Relaxed structures: La4Ga2O

In La4Ga2O, every Ga atom was replaced by Al or In. Each began in the structure of La4Ga2O, and the atoms and the lattice relaxed within its symmetry.

La4Ga2O (I4/mmm), relaxed in BLYP (VASP):
{"group": "I4/mmm", "cell": {"a": 4.941, "c": 16.824}, "sites": [["Ga", "4e", 0, 0, 0.3652], ["La", "4c", 0, 0.5, 0], ["La", "4e", 0, 0, 0.1812], ["O", "2a", 0, 0, 0]]}

La4Ga2O (I4/mmm), relaxed in HSE03 (our DFT code):
{"group": "I4/mmm", "cell": {"a": 4.85, "c": 16.623}, "sites": [["Ga", "4e", 0, 0, 0.3658], ["La", "4c", 0, 0.5, 0], ["La", "4e", 0, 0, 0.18], ["O", "2a", 0, 0, 0]]}

La4Al2O (I4/mmm), relaxed in HSE03 (our DFT code):
{"group": "I4/mmm", "cell": {"a": 4.881, "c": 16.938}, "sites": [["Al", "4e", 0, 0, 0.3656], ["La", "4c", 0, 0.5, 0], ["La", "4e", 0, 0, 0.1768], ["O", "2a", 0, 0, 0]]}

La4In2O (I4/mmm), relaxed in BLYP (VASP):
{"group": "I4/mmm", "cell": {"a": 5.001, "c": 17.816}, "sites": [["In", "4e", 0, 0, 0.3622], ["La", "4c", 0, 0.5, 0], ["La", "4e", 0, 0, 0.1767], ["O", "2a", 0, 0, 0]]}

La4In2O (I4/mmm), relaxed in HSE03 (our DFT code):
{"group": "I4/mmm", "cell": {"a": 4.915, "c": 17.537}, "sites": [["In", "4e", 0, 0, 0.3629], ["La", "4c", 0, 0.5, 0], ["La", "4e", 0, 0, 0.1758], ["O", "2a", 0, 0, 0]]}

La4Al2O (I4/mmm), held on the lattice of La4Ga2O, relaxed in PBEsol (our DFT code):
{"group": "I4/mmm", "cell": {"a": 4.831, "c": 15.878}, "sites": [["Al", "4e", 0, 0, 0.366], ["La", "4c", 0, 0.5, 0], ["La", "4e", 0, 0, 0.1708], ["O", "2a", 0, 0, 0]]}

La4Al2O (I4/mmm), held on the lattice of La4Ga2O, relaxed in HSE03 (our DFT code):
{"group": "I4/mmm", "cell": {"a": 4.85, "c": 16.619}, "sites": [["Al", "4e", 0, 0, 0.3658], ["La", "4c", 0, 0.5, 0], ["La", "4e", 0, 0, 0.1762], ["O", "2a", 0, 0, 0]]}
